Relaxed structures: CsSbP2O8

The amount of N in CsSbP2O8 was varied, by putting it in place of one O atom (4-fold site) in cells of 36 and 12 atoms. In each cell the atoms and the lattice relaxed.

N substituting for O (4-fold site) in CsSbP2O8 (P-3), 4.17% N, spin-polarized, relaxed in r2SCAN (VASP):
{"group": "R3", "cell": {"a": 8.399, "c": 27.962}, "sites": [["Cs", "9b", 0.0042, 0.3334, 0.3323], ["N", "3a", 0, 0, 0.0483], ["O", "3a", 0, 0, 0.3851], ["O", "3a", 0, 0, 0.7184], ["O", "9b", 0.0007, 0.667, 0.9485], ["O", "9b", 0.0795, 0.548, 0.8751], ["O", "9b", 0.0796, 0.5482, 0.5418], ["O", "9b", 0.0797, 0.5485, 0.2086], ["O", "9b", 0.1979, 0.0794, 0.4586], ["O", "9b", 0.198, 0.08, 0.7919], ["O", "9b", 0.1984, 0.0799, 0.1253], ["P", "3a", 0, 0, 0.1048], ["P", "3a", 0, 0, 0.4379], ["P", "3a", 0, 0, 0.7712], ["P", "9b", 0.0004, 0.6668, 0.8958], ["Sb", "9b", 0.0001, 0.3342, 0.1669]]}

N substituting for O (4-fold site) in CsSbP2O8 (P-3), 4.17% N, spin-polarized, relaxed in PBEsol (VASP):
{"group": "R3", "cell": {"a": 8.411, "c": 27.821}, "sites": [["Cs", "9b", 0, 0.336, 0.6675], ["N", "3a", 0, 0, 0.6199], ["O", "3a", 0, 0, 0.283], ["O", "3a", 0, 0, 0.9497], ["O", "9b", 0.001, 0.6669, 0.05], ["O", "9b", 0.0823, 0.1996, 0.2088], ["O", "9b", 0.0827, 0.2002, 0.5422], ["O", "9b", 0.0832, 0.1998, 0.8754], ["O", "9b", 0.1996, 0.7836, 0.7907], ["O", "9b", 0.1997, 0.7839, 0.4575], ["O", "9b", 0.2, 0.7841, 0.1243], ["P", "3a", 0, 0, 0.2295], ["P", "3a", 0, 0, 0.5627], ["P", "3a", 0, 0, 0.8962], ["P", "9b", 0.0005, 0.6667, 0.1035], ["Sb", "9b", 0.001, 0.3334, 0.8331]]}

N substituting for O (4-fold site) in CsSbP2O8 (P-3), 12.5% N, spin-polarized, relaxed in r2SCAN (VASP):
12
Lattice="0 -4.8616 0 0 2.4308 -4.2103 9.4591 0 0" pbc="T T T"
O 5.914 -0.862 -3.972
O 5.914 1.44 -2.971
P 6.492 0 -2.807
O 7.967 0 -2.807
O 3.574 -1.856 -2.74
O 5.914 -0.578 -1.478
N 1.424 -2.431 -1.403
P 3.007 -2.431 -1.403
O 3.574 -3.875 -1.233
O 3.574 -1.561 -0.238
Sb 4.755 0 0
Cs 9.376 0 0

N substituting for O (4-fold site) in CsSbP2O8 (P-3), 12.5% N, spin-polarized, relaxed in PBEsol (VASP):
12
Lattice="0 -4.872 0 0 2.436 -4.2193 9.3613 0 0" pbc="T T T"
O 5.876 -0.854 -4
O 5.876 1.455 -2.958
P 6.453 0 -2.813
O 7.941 0 -2.813
O 3.504 -1.842 -2.75
O 5.876 -0.601 -1.48
N 1.35 -2.436 -1.406
P 2.942 -2.436 -1.406
O 3.504 -3.896 -1.249
O 3.504 -1.57 -0.221
Sb 4.706 0 0
Cs 9.316 0 0
